Relaxed structures: MgSe

The crystal structure of MgSe was changed from rocksalt to zinc blende, wurtzite or NiAs type. The composition was held, and the atoms and the lattice relaxed within each structure's symmetry.

MgSe (Fm-3m), relaxed in revTPSS (VASP):
{"group": "Fm-3m", "cell": {"a": 5.479}, "sites": [["Mg", "4a", 0, 0, 0], ["Se", "4b", 0, 0, 0.5]]}

MgSe (F-43m), relaxed in revTPSS (VASP):
{"group": "F-43m", "cell": {"a": 5.967}, "sites": [["Mg", "4a", 0, 0, 0], ["Se", "4d", 0.25, 0.25, 0.75]]}

MgSe (P63mc), relaxed in revTPSS (VASP):
{"group": "P6_3mc", "cell": {"a": 4.243, "c": 6.817}, "sites": [["Mg", "2b", "1/3", "2/3", 0.9975], ["Se", "2b", "1/3", "2/3", 0.3775]]}

MgSe (P63/mmc), relaxed in revTPSS (VASP):
{"group": "P6_3/mmc", "cell": {"a": 3.849, "c": 6.436}, "sites": [["Mg", "2a", 0, 0, 0], ["Se", "2c", "1/3", "2/3", 0.25]]}
